Relaxed structures: Cs2AgAuCl6

In Cs2AgAuCl6, a fraction x of the Cl atoms was replaced by Br. Every composition used one cell of 10 atoms with 6 of these sites, and the atoms and the lattice relaxed.

Cs2AgAuCl6 (I4/mmm), relaxed in r2SCAN (VASP):
{"group": "I4/mmm", "cell": {"a": 7.282, "c": 11.161}, "sites": [["Ag", "2b", 0, 0, 0.5], ["Au", "2a", 0, 0, 0], ["Cl", "4e", 0, 0, 0.2855], ["Cl", "8h", 0.2274, 0.2274, 0], ["Cs", "4d", 0, 0.5, 0.25]]}

Cs2AgAuCl6 (I4/mmm), relaxed in optB88-vdW (SIESTA):
{"group": "I4/mmm", "cell": {"a": 7.281, "c": 10.528}, "sites": [["Ag", "2b", 0, 0, 0.5], ["Au", "2a", 0, 0, 0], ["Cl", "4e", 0, 0, 0.2657], ["Cl", "8h", 0.2412, 0.2412, 0], ["Cs", "4d", 0, 0.5, 0.25]]}

Cs2AgAuBr2Cl4 (Fmmm), relaxed in PBEsol (VASP):
{"group": "Fmmm", "cell": {"a": 10.309, "b": 10.541, "c": 11.042}, "sites": [["Ag", "4b", 0, 0, 0.5], ["Au", "4a", 0, 0, 0], ["Br", "8h", 0, 0.236, 0], ["Cl", "8g", 0.2251, 0, 0], ["Cl", "8i", 0, 0, 0.2864], ["Cs", "8f", 0.25, 0.25, 0.25]]}

Cs2AgAuBr2Cl4 (Fmmm), relaxed in optB88-vdW (SIESTA):
{"group": "Fmmm", "cell": {"a": 10.372, "b": 10.661, "c": 10.817}, "sites": [["Ag", "4b", 0, 0, 0.5], ["Au", "4a", 0, 0, 0], ["Br", "8h", 0, 0.2418, 0], ["Cl", "8g", 0.2336, 0, 0], ["Cl", "8i", 0, 0, 0.2738], ["Cs", "8f", 0.25, 0.25, 0.25]]}

Cs2AgAuBr3Cl3 (Fmm2), relaxed in PBEsol (VASP):
{"group": "Fmm2", "cell": {"a": 10.349, "b": 10.577, "c": 11.207}, "sites": [["Ag", "4a", 0, 0, 0.5066], ["Au", "4a", 0, 0, 0.9999], ["Br", "4a", 0, 0, 0.285], ["Br", "8c", 0, 0.2357, 0.9982], ["Cl", "4a", 0, 0, 0.7174], ["Cl", "8d", 0.2245, 0, 0.9992], ["Cs", "8b", 0.25, 0.25, 0.2481]]}

Cs2AgAuBr3Cl3 (Fmm2), relaxed in optB88-vdW (SIESTA):
{"group": "Fmm2", "cell": {"a": 10.408, "b": 10.708, "c": 10.931}, "sites": [["Ag", "4a", 0, 0, 0.508], ["Au", "4a", 0, 0, 0.9988], ["Br", "4a", 0, 0, 0.2721], ["Br", "8c", 0, 0.2432, 0.9977], ["Cl", "4a", 0, 0, 0.7324], ["Cl", "8d", 0.2343, 0, 0.9984], ["Cs", "8b", 0.25, 0.25, 0.2481]]}

Cs2AgAuBr5Cl (Fmm2), relaxed in PBEsol (VASP):
{"group": "Fmm2", "cell": {"a": 10.661, "b": 11.392, "c": 10.523}, "sites": [["Ag", "4a", 0, 0, 0.4941], ["Au", "4a", 0, 0, 0.0048], ["Br", "4a", 0, 0, 0.7707], ["Br", "8c", 0, 0.2184, 0.4979], ["Br", "8d", 0.2335, 0, 0.0037], ["Cl", "4a", 0, 0, 0.2278], ["Cs", "8b", 0.25, 0.25, 0.2497]]}

Cs2AgAuBr5Cl (Fmm2), relaxed in optB88-vdW (SIESTA):
{"group": "Fmm2", "cell": {"a": 10.806, "b": 10.956, "c": 10.615}, "sites": [["Ag", "4a", 0, 0, 0.4927], ["Au", "4a", 0, 0, 0.0042], ["Br", "4a", 0, 0, 0.7579], ["Br", "8c", 0, 0.2382, 0.4996], ["Br", "8d", 0.2447, 0, 0.0022], ["Cl", "4a", 0, 0, 0.2406], ["Cs", "8b", 0.25, 0.25, 0.2505]]}

Cs2AgAuBr6 (I4/mmm), relaxed in PBEsol (VASP):
{"group": "I4/mmm", "cell": {"a": 7.568, "c": 11.393}, "sites": [["Ag", "2b", 0, 0, 0.5], ["Au", "2a", 0, 0, 0], ["Br", "4e", 0, 0, 0.2816], ["Br", "8h", 0.232, 0.232, 0], ["Cs", "4d", 0, 0.5, 0.25]]}

Cs2AgAuBr6 (I4/mmm), relaxed in optB88-vdW (SIESTA):
{"group": "I4/mmm", "cell": {"a": 7.656, "c": 10.967}, "sites": [["Ag", "2b", 0, 0, 0.5], ["Au", "2a", 0, 0, 0], ["Br", "4e", 0, 0, 0.2619], ["Br", "8h", 0.2433, 0.2433, 0], ["Cs", "4d", 0, 0.5, 0.25]]}
